Relaxed structures: HgZn2SeTe2

In HgZn2SeTe2, one Se atom in 6 (next to 4 Zn) was replaced by As or I. All runs used one cell of 36 atoms, in which the atoms and the lattice relaxed.

HgZn2SeTe2 (P3m1), relaxed in vdW-DF3-opt2 (Quantum ESPRESSO):
{"group": "P3m1", "cell": {"a": 4.332, "c": 21.357}, "sites": [["Hg", "1a", 0, 0, 0.2347], ["Hg", "1c", "2/3", "1/3", 0.5919], ["Se", "1b", "1/3", "2/3", 0.0448], ["Se", "1c", "2/3", "1/3", 0.19], ["Te", "1a", 0, 0, 0.3677], ["Te", "1a", 0, 0, 0.8878], ["Te", "1b", "1/3", "2/3", 0.5324], ["Te", "1c", "2/3", "1/3", 0.7227], ["Zn", "1a", 0, 0, 0.7643], ["Zn", "1b", "1/3", "2/3", 0.4084], ["Zn", "1b", "1/3", "2/3", 0.93], ["Zn", "1c", "2/3", "1/3", 0.0753]]}

HgZn2SeTe2 (P3m1), relaxed in r2SCAN0 (our DFT code):
{"group": "P3m1", "cell": {"a": 4.317, "c": 21.17}, "sites": [["Hg", "1a", 0, 0, 0.236], ["Hg", "1b", "1/3", "2/3", 0.59], ["Se", "1b", "1/3", "2/3", 0.1919], ["Se", "1c", "2/3", "1/3", 0.045], ["Te", "1a", 0, 0, 0.3679], ["Te", "1a", 0, 0, 0.8871], ["Te", "1b", "1/3", "2/3", 0.7209], ["Te", "1c", "2/3", "1/3", 0.5336], ["Zn", "1a", 0, 0, 0.7625], ["Zn", "1b", "1/3", "2/3", 0.0766], ["Zn", "1c", "2/3", "1/3", 0.4093], ["Zn", "1c", "2/3", "1/3", 0.9294]]}

HgZn2SeTe2 (P3m1), relaxed in PBEsol+D3 (SIESTA):
{"group": "P3m1", "cell": {"a": 4.257, "c": 20.756}, "sites": [["Hg", "1a", 0, 0, 0.2331], ["Hg", "1c", "2/3", "1/3", 0.5898], ["Se", "1b", "1/3", "2/3", 0.048], ["Se", "1c", "2/3", "1/3", 0.1909], ["Te", "1a", 0, 0, 0.3665], ["Te", "1a", 0, 0, 0.8892], ["Te", "1b", "1/3", "2/3", 0.533], ["Te", "1c", "2/3", "1/3", 0.7215], ["Zn", "1a", 0, 0, 0.7642], ["Zn", "1b", "1/3", "2/3", 0.408], ["Zn", "1b", "1/3", "2/3", 0.9316], ["Zn", "1c", "2/3", "1/3", 0.0742]]}

As substituting for Se (next to 4 Zn) in HgZn2SeTe2 (P3m1), 1 in 6, spin-polarized, relaxed in r2SCAN (our DFT code):
{"group": "P31m", "cell": {"a": 7.48, "c": 21.27}, "sites": [["As", "1a", 0, 0, 0.0451], ["Hg", "3c", 0, 0.3295, 0.2331], ["Hg", "3c", 0, 0.6665, 0.5922], ["Se", "2b", "1/3", "2/3", 0.0461], ["Se", "3c", 0, 0.6639, 0.1903], ["Te", "1a", 0, 0, 0.5329], ["Te", "2b", "1/3", "2/3", 0.5328], ["Te", "3c", 0, 0.3331, 0.3676], ["Te", "3c", 0, 0.334, 0.8879], ["Te", "3c", 0, 0.6674, 0.7224], ["Zn", "1a", 0, 0, 0.4081], ["Zn", "1a", 0, 0, 0.9323], ["Zn", "2b", "1/3", "2/3", 0.4078], ["Zn", "2b", "1/3", "2/3", 0.9322], ["Zn", "3c", 0, 0.3342, 0.7652], ["Zn", "3c", 0, 0.6797, 0.0725]]}

As substituting for Se (next to 4 Zn) in HgZn2SeTe2 (P3m1), 1 in 6, spin-polarized, relaxed in PBEsol (our DFT code):
{"group": "P31m", "cell": {"a": 7.417, "c": 21.129}, "sites": [["As", "1a", 0, 0, 0.0452], ["Hg", "3c", 0, 0.3334, 0.5921], ["Hg", "3c", 0, 0.6699, 0.2334], ["Se", "2b", "1/3", "2/3", 0.0464], ["Se", "3c", 0, 0.336, 0.1904], ["Te", "1a", 0, 0, 0.5329], ["Te", "2b", "1/3", "2/3", 0.5328], ["Te", "3c", 0, 0.3324, 0.7222], ["Te", "3c", 0, 0.666, 0.8877], ["Te", "3c", 0, 0.667, 0.3675], ["Zn", "1a", 0, 0, 0.4083], ["Zn", "1a", 0, 0, 0.9324], ["Zn", "2b", "1/3", "2/3", 0.408], ["Zn", "2b", "1/3", "2/3", 0.932], ["Zn", "3c", 0, 0.3215, 0.0726], ["Zn", "3c", 0, 0.6654, 0.765]]}

As substituting for Se (next to 4 Zn) in HgZn2SeTe2 (P3m1), 1 in 6, spin-polarized, relaxed in HSE06 (our DFT code):
{"group": "P31m", "cell": {"a": 7.511, "c": 21.337}, "sites": [["As", "1a", 0, 0, 0.9547], ["Hg", "3c", 0, 0.3299, 0.7665], ["Hg", "3c", 0, 0.6665, 0.4087], ["Se", "2b", "1/3", "2/3", 0.9538], ["Se", "3c", 0, 0.664, 0.8079], ["Te", "1a", 0, 0, 0.4664], ["Te", "2b", "1/3", "2/3", 0.4666], ["Te", "3c", 0, 0.3331, 0.6323], ["Te", "3c", 0, 0.334, 0.1129], ["Te", "3c", 0, 0.6673, 0.279], ["Zn", "1a", 0, 0, 0.0675], ["Zn", "1a", 0, 0, 0.5919], ["Zn", "2b", "1/3", "2/3", 0.0682], ["Zn", "2b", "1/3", "2/3", 0.5922], ["Zn", "3c", 0, 0.3343, 0.236], ["Zn", "3c", 0, 0.6792, 0.9261]]}

As substituting for Se (next to 4 Zn) in HgZn2SeTe2 (P3m1), 1 in 6, spin-polarized, relaxed in r2SCAN0 (our DFT code):
{"group": "P31m", "cell": {"a": 7.458, "c": 21.211}, "sites": [["As", "1a", 0, 0, 0.0453], ["Hg", "3c", 0, 0.3289, 0.2334], ["Hg", "3c", 0, 0.6665, 0.5916], ["Se", "2b", "1/3", "2/3", 0.0463], ["Se", "3c", 0, 0.6635, 0.1919], ["Te", "1a", 0, 0, 0.5334], ["Te", "2b", "1/3", "2/3", 0.5332], ["Te", "3c", 0, 0.333, 0.3675], ["Te", "3c", 0, 0.3339, 0.8872], ["Te", "3c", 0, 0.6673, 0.7212], ["Zn", "1a", 0, 0, 0.4078], ["Zn", "1a", 0, 0, 0.9328], ["Zn", "2b", "1/3", "2/3", 0.4074], ["Zn", "2b", "1/3", "2/3", 0.9319], ["Zn", "3c", 0, 0.3343, 0.7642], ["Zn", "3c", 0, 0.6793, 0.0741]]}

As substituting for Se (next to 4 Zn) in HgZn2SeTe2 (P3m1), 1 in 6, spin-polarized, relaxed in PBEsol+D3 (SIESTA):
{"group": "P31m", "cell": {"a": 7.361, "c": 20.714}, "sites": [["As", "1a", 0, 0, 0.9509], ["Hg", "3c", 0, 0.3292, 0.7695], ["Hg", "3c", 0, 0.6664, 0.4094], ["Se", "2b", "1/3", "2/3", 0.9497], ["Se", "3c", 0, 0.6633, 0.8093], ["Te", "1a", 0, 0, 0.4672], ["Te", "2b", "1/3", "2/3", 0.4675], ["Te", "3c", 0, 0.333, 0.6344], ["Te", "3c", 0, 0.3341, 0.1099], ["Te", "3c", 0, 0.668, 0.2781], ["Zn", "1a", 0, 0, 0.0655], ["Zn", "1a", 0, 0, 0.5927], ["Zn", "2b", "1/3", "2/3", 0.0657], ["Zn", "2b", "1/3", "2/3", 0.5932], ["Zn", "3c", 0, 0.335, 0.2341], ["Zn", "3c", 0, 0.6764, 0.9291]]}

I substituting for Se (next to 4 Zn) in HgZn2SeTe2 (P3m1), 1 in 6, relaxed in r2SCAN (our DFT code):
{"group": "P31m", "cell": {"a": 7.595, "c": 21.355}, "sites": [["Hg", "3c", 0, 0.3333, 0.4111], ["Hg", "3c", 0, 0.6611, 0.7624], ["I", "1a", 0, 0, 0.9556], ["Se", "2b", "1/3", "2/3", 0.9578], ["Se", "3c", 0, 0.3312, 0.8069], ["Te", "1a", 0, 0, 0.4657], ["Te", "2b", "1/3", "2/3", 0.4657], ["Te", "3c", 0, 0.3326, 0.2789], ["Te", "3c", 0, 0.6639, 0.1148], ["Te", "3c", 0, 0.667, 0.6293], ["Zn", "1a", 0, 0, 0.0828], ["Zn", "1a", 0, 0, 0.5899], ["Zn", "2b", "1/3", "2/3", 0.0739], ["Zn", "2b", "1/3", "2/3", 0.59], ["Zn", "3c", 0, 0.3872, 0.917], ["Zn", "3c", 0, 0.6654, 0.24]]}

I substituting for Se (next to 4 Zn) in HgZn2SeTe2 (P3m1), 1 in 6, relaxed in PBEsol (our DFT code):
{"group": "P31m", "cell": {"a": 7.546, "c": 21.091}, "sites": [["Hg", "3c", 0, 0.3385, 0.7625], ["Hg", "3c", 0, 0.6667, 0.4117], ["I", "1a", 0, 0, 0.9541], ["Se", "2b", "1/3", "2/3", 0.9568], ["Se", "3c", 0, 0.6692, 0.8053], ["Te", "1a", 0, 0, 0.4662], ["Te", "2b", "1/3", "2/3", 0.4661], ["Te", "3c", 0, 0.333, 0.6294], ["Te", "3c", 0, 0.3364, 0.1146], ["Te", "3c", 0, 0.6674, 0.2792], ["Zn", "1a", 0, 0, 0.0833], ["Zn", "1a", 0, 0, 0.5908], ["Zn", "2b", "1/3", "2/3", 0.074], ["Zn", "2b", "1/3", "2/3", 0.5908], ["Zn", "3c", 0, 0.3345, 0.2403], ["Zn", "3c", 0, 0.6181, 0.9171]]}

I substituting for Se (next to 4 Zn) in HgZn2SeTe2 (P3m1), 1 in 6, relaxed in vdW-DF3-opt2 (Quantum ESPRESSO):
{"group": "P31m", "cell": {"a": 7.614, "c": 21.327}, "sites": [["Hg", "3c", 0, 0.3331, 0.4111], ["Hg", "3c", 0, 0.6583, 0.7625], ["I", "1a", 0, 0, 0.9544], ["Se", "2b", "1/3", "2/3", 0.9571], ["Se", "3c", 0, 0.3289, 0.8062], ["Te", "1a", 0, 0, 0.4668], ["Te", "2b", "1/3", "2/3", 0.4665], ["Te", "3c", 0, 0.3325, 0.2786], ["Te", "3c", 0, 0.6636, 0.1144], ["Te", "3c", 0, 0.6669, 0.6294], ["Zn", "1a", 0, 0, 0.0832], ["Zn", "1a", 0, 0, 0.5911], ["Zn", "2b", "1/3", "2/3", 0.074], ["Zn", "2b", "1/3", "2/3", 0.5908], ["Zn", "3c", 0, 0.3841, 0.9172], ["Zn", "3c", 0, 0.6654, 0.2398]]}

I substituting for Se (next to 4 Zn) in HgZn2SeTe2 (P3m1), 1 in 6, relaxed in HSE06 (our DFT code):
{"group": "P31m", "cell": {"a": 7.63, "c": 21.422}, "sites": [["Hg", "3c", 0, 0.3333, 0.4124], ["Hg", "3c", 0, 0.6622, 0.7623], ["I", "1a", 0, 0, 0.9559], ["Se", "2b", "1/3", "2/3", 0.9575], ["Se", "3c", 0, 0.332, 0.8052], ["Te", "1a", 0, 0, 0.4647], ["Te", "2b", "1/3", "2/3", 0.4647], ["Te", "3c", 0, 0.3326, 0.2802], ["Te", "3c", 0, 0.6641, 0.1157], ["Te", "3c", 0, 0.667, 0.6292], ["Zn", "1a", 0, 0, 0.0829], ["Zn", "1a", 0, 0, 0.5897], ["Zn", "2b", "1/3", "2/3", 0.0739], ["Zn", "2b", "1/3", "2/3", 0.5898], ["Zn", "3c", 0, 0.3881, 0.9155], ["Zn", "3c", 0, 0.6654, 0.2413]]}

I substituting for Se (next to 4 Zn) in HgZn2SeTe2 (P3m1), 1 in 6, relaxed in PBEsol+D3 (SIESTA):
{"group": "P31m", "cell": {"a": 7.468, "c": 20.761}, "sites": [["Hg", "3c", 0, 0.333, 0.4123], ["Hg", "3c", 0, 0.6609, 0.7646], ["I", "1a", 0, 0, 0.9515], ["Se", "2b", "1/3", "2/3", 0.9555], ["Se", "3c", 0, 0.3292, 0.805], ["Te", "1a", 0, 0, 0.4659], ["Te", "2b", "1/3", "2/3", 0.4656], ["Te", "3c", 0, 0.3327, 0.2794], ["Te", "3c", 0, 0.6636, 0.1132], ["Te", "3c", 0, 0.6666, 0.6306], ["Zn", "1a", 0, 0, 0.0813], ["Zn", "1a", 0, 0, 0.5913], ["Zn", "2b", "1/3", "2/3", 0.073], ["Zn", "2b", "1/3", "2/3", 0.5908], ["Zn", "3c", 0, 0.3768, 0.9187], ["Zn", "3c", 0, 0.6659, 0.2396]]}
